Relaxed structures: Mg6AuZn

Films of Mg6AuZn with (100) faces were cut to different thicknesses. Each has the bulk's composition, and bare surfaces. Indices refer to the conventional cell of the ordered crystal (I4/mmm). On the tetragonal axes of the simpler crystal in which Zn and Au aren't told apart, (100) is of the type {110}. The in-plane lattice was held at the bulk's, and all atoms relaxed.

Mg6AuZn (I4/mmm), relaxed in r2SCAN (VASP):
{"group": "I4/mmm", "cell": {"a": 4.594, "c": 15.038}, "sites": [["Au", "2a", 0, 0, 0], ["Mg", "4e", 0, 0, 0.2507], ["Mg", "8g", 0, 0.5, 0.1069], ["Zn", "2b", 0, 0, 0.5]]}

Mg6AuZn (I4/mmm), relaxed in PBEsol (VASP):
{"group": "I4/mmm", "cell": {"a": 4.571, "c": 15.196}, "sites": [["Au", "2a", 0, 0, 0], ["Mg", "4e", 0, 0, 0.2508], ["Mg", "8g", 0, 0.5, 0.1067], ["Zn", "2b", 0, 0, 0.5]]}

The (100) surface of Mg6AuZn (I4/mmm), 4.6 Å film, relaxed in r2SCAN (VASP):
16
Lattice="15.0408 0 0 0 4.5938 0 0 0 15.2755" pbc="T T F"
Zn 0 2.297 6.056
Mg 1.54 0 6.479
Mg 6.011 0 6.464
Mg 9.03 0 6.464
Mg 13.501 0 6.479
Mg 3.766 2.297 6.545
Au 7.52 2.297 6.484
Mg 11.275 2.297 6.545
Mg 3.755 0 8.73
Mg 11.286 0 8.73
Au 0 0 8.791
Mg 1.51 2.297 8.811
Mg 5.981 2.297 8.797
Mg 9.06 2.297 8.797
Mg 13.531 2.297 8.811
Zn 7.52 0 9.219

The (100) surface of Mg6AuZn (I4/mmm), 4.6 Å film, relaxed in PBEsol (VASP):
16
Lattice="15.1951 0 0 0 4.5711 0 0 0 15.2755" pbc="T T F"
Zn 0 2.286 6.131
Mg 1.578 0 6.468
Mg 6.069 0 6.467
Mg 9.126 0 6.467
Mg 13.618 0 6.468
Mg 3.805 2.286 6.544
Au 7.598 2.286 6.531
Mg 11.39 2.286 6.544
Au 0 0 8.744
Mg 3.793 0 8.731
Mg 11.402 0 8.731
Mg 1.528 2.286 8.808
Mg 6.02 2.286 8.808
Mg 9.175 2.286 8.808
Mg 13.667 2.286 8.808
Zn 7.598 0 9.145

The (100) surface of Mg6AuZn (I4/mmm), 6.8 Å film, relaxed in r2SCAN (VASP):
24
Lattice="15.0408 0 0 0 4.5938 0 0 0 17.5509" pbc="T T F"
Mg 5.982 0 6.422
Mg 9.058 0 6.422
Zn 0 2.297 6.368
Mg 1.574 0 6.485
Mg 13.467 0 6.485
Mg 3.758 2.297 6.537
Mg 11.282 2.297 6.537
Au 7.52 2.297 6.636
Au 0 0 8.775
Mg 3.775 0 8.775
Zn 7.52 0 8.775
Mg 11.266 0 8.775
Mg 1.589 2.297 8.775
Mg 5.887 2.297 8.775
Mg 9.154 2.297 8.775
Mg 13.452 2.297 8.775
Au 7.52 2.297 10.915
Mg 3.758 2.297 11.014
Mg 11.282 2.297 11.014
Mg 1.574 0 11.066
Mg 5.982 0 11.129
Mg 9.058 0 11.129
Mg 13.467 0 11.066
Zn 0 2.297 11.183

The (100) surface of Mg6AuZn (I4/mmm), 6.8 Å film, relaxed in PBEsol (VASP):
24
Lattice="15.1951 0 0 0 4.5711 0 0 0 17.5509" pbc="T T F"
Mg 6.023 0 6.435
Mg 9.172 0 6.435
Zn 0 2.286 6.395
Mg 1.582 0 6.476
Mg 13.613 0 6.476
Mg 3.761 2.286 6.52
Mg 11.435 2.286 6.52
Au 7.598 2.286 6.706
Au 0 0 8.775
Mg 3.771 0 8.775
Zn 7.598 0 8.775
Mg 11.424 0 8.775
Mg 1.602 2.286 8.775
Mg 5.885 2.286 8.775
Mg 9.31 2.286 8.775
Mg 13.593 2.286 8.775
Au 7.598 2.286 10.844
Mg 3.761 2.286 11.031
Mg 11.435 2.286 11.031
Mg 1.582 0 11.075
Mg 6.023 0 11.116
Mg 9.172 0 11.116
Mg 13.613 0 11.075
Zn 0 2.286 11.156

The (100) surface of Mg6AuZn (I4/mmm), 9.1 Å film, relaxed in r2SCAN (VASP):
32
Lattice="15.0408 0 0 0 4.5938 0 0 0 19.8264" pbc="T T F"
Zn 0 2.297 6.192
Mg 5.975 0 6.358
Mg 9.066 0 6.358
Mg 1.544 0 6.475
Mg 13.497 0 6.475
Mg 3.747 2.297 6.481
Mg 11.293 2.297 6.481
Au 7.52 2.297 6.577
Mg 3.77 0 8.733
Mg 11.27 0 8.733
Mg 1.58 2.297 8.717
Mg 5.885 2.297 8.749
Mg 9.156 2.297 8.749
Mg 13.461 2.297 8.717
Zn 7.52 0 8.761
Au 0 0 8.859
Au 7.52 2.297 10.967
Mg 1.635 0 11.077
Mg 5.941 0 11.11
Mg 9.1 0 11.11
Mg 13.406 0 11.077
Zn 0 2.297 11.066
Mg 3.75 2.297 11.093
Mg 11.291 2.297 11.093
Au 0 0 13.25
Mg 3.773 0 13.346
Mg 11.268 0 13.346
Mg 5.976 2.297 13.351
Mg 9.065 2.297 13.351
Mg 1.545 2.297 13.468
Mg 13.495 2.297 13.468
Zn 7.52 0 13.635

The (100) surface of Mg6AuZn (I4/mmm), 9.1 Å film, relaxed in PBEsol (VASP):
32
Lattice="15.1951 0 0 0 4.5711 0 0 0 19.8264" pbc="T T F"
Mg 6.045 0 6.336
Mg 9.15 0 6.336
Zn 0 2.286 6.256
Mg 1.569 0 6.472
Mg 13.626 0 6.472
Mg 3.793 2.286 6.489
Mg 11.402 2.286 6.489
Au 7.598 2.286 6.615
Mg 3.815 0 8.733
Zn 7.598 0 8.728
Mg 11.38 0 8.733
Mg 1.589 2.286 8.728
Mg 13.606 2.286 8.728
Au 0 0 8.827
Mg 5.952 2.286 8.77
Mg 9.243 2.286 8.77
Au 7.598 2.286 10.999
Mg 1.646 0 11.057
Mg 6.008 0 11.098
Mg 9.187 0 11.098
Mg 13.549 0 11.057
Zn 0 2.286 11.098
Mg 3.782 2.286 11.094
Mg 11.413 2.286 11.094
Au 0 0 13.212
Mg 3.805 0 13.337
Mg 11.39 0 13.337
Mg 6.029 2.286 13.355
Mg 9.166 2.286 13.355
Mg 1.553 2.286 13.49
Mg 13.642 2.286 13.49
Zn 7.598 0 13.571

The (100) surface of Mg6AuZn (I4/mmm), 11.4 Å film, relaxed in r2SCAN (VASP):
40
Lattice="15.0408 0 0 0 4.5938 0 0 0 22.1019" pbc="T T F"
Zn 0 2.297 6.136
Mg 5.988 0 6.342
Mg 9.053 0 6.342
Mg 1.542 0 6.438
Mg 13.499 0 6.438
Mg 3.768 2.297 6.466
Mg 11.273 2.297 6.466
Au 7.52 2.297 6.631
Mg 3.759 0 8.695
Zn 7.52 0 8.711
Mg 11.282 0 8.695
Mg 1.57 2.297 8.685
Mg 13.471 2.297 8.685
Au 0 0 8.821
Mg 5.889 2.297 8.782
Mg 9.151 2.297 8.782
Mg 1.616 0 11.051
Mg 5.922 0 11.051
Mg 9.118 0 11.051
Mg 13.425 0 11.051
Zn 0 2.297 11.051
Mg 3.723 2.297 11.051
Au 7.52 2.297 11.051
Mg 11.317 2.297 11.051
Au 0 0 13.281
Mg 5.889 2.297 13.32
Mg 9.151 2.297 13.32
Mg 3.759 0 13.407
Zn 7.52 0 13.391
Mg 11.282 0 13.407
Mg 1.57 2.297 13.417
Mg 13.471 2.297 13.417
Au 7.52 2.297 15.471
Mg 3.768 2.297 15.636
Mg 11.273 2.297 15.636
Mg 1.542 0 15.663
Mg 13.499 0 15.663
Mg 5.988 0 15.76
Mg 9.053 0 15.76
Zn 0 2.297 15.966

The (100) surface of Mg6AuZn (I4/mmm), 11.4 Å film, relaxed in PBEsol (VASP):
40
Lattice="15.1951 0 0 0 4.5711 0 0 0 22.1019" pbc="T T F"
Zn 0 2.286 6.155
Mg 6.051 0 6.341
Mg 9.144 0 6.341
Mg 1.557 0 6.443
Mg 13.639 0 6.443
Mg 3.807 2.286 6.47
Mg 11.388 2.286 6.47
Au 7.598 2.286 6.659
Mg 3.795 0 8.701
Zn 7.598 0 8.714
Mg 11.4 0 8.701
Mg 1.581 2.286 8.687
Mg 13.614 2.286 8.687
Au 0 0 8.827
Mg 5.945 2.286 8.794
Mg 9.25 2.286 8.794
Mg 1.628 0 11.051
Mg 5.986 0 11.051
Mg 9.209 0 11.051
Mg 13.567 0 11.051
Zn 0 2.286 11.051
Mg 3.754 2.286 11.051
Au 7.598 2.286 11.051
Mg 11.441 2.286 11.051
Au 0 0 13.275
Mg 5.945 2.286 13.308
Mg 9.25 2.286 13.308
Mg 3.795 0 13.401
Zn 7.598 0 13.388
Mg 11.4 0 13.401
Mg 1.581 2.286 13.414
Mg 13.614 2.286 13.414
Au 7.598 2.286 15.443
Mg 3.807 2.286 15.632
Mg 11.388 2.286 15.632
Mg 1.557 0 15.659
Mg 13.639 0 15.659
Mg 6.051 0 15.761
Mg 9.144 0 15.761
Zn 0 2.286 15.947
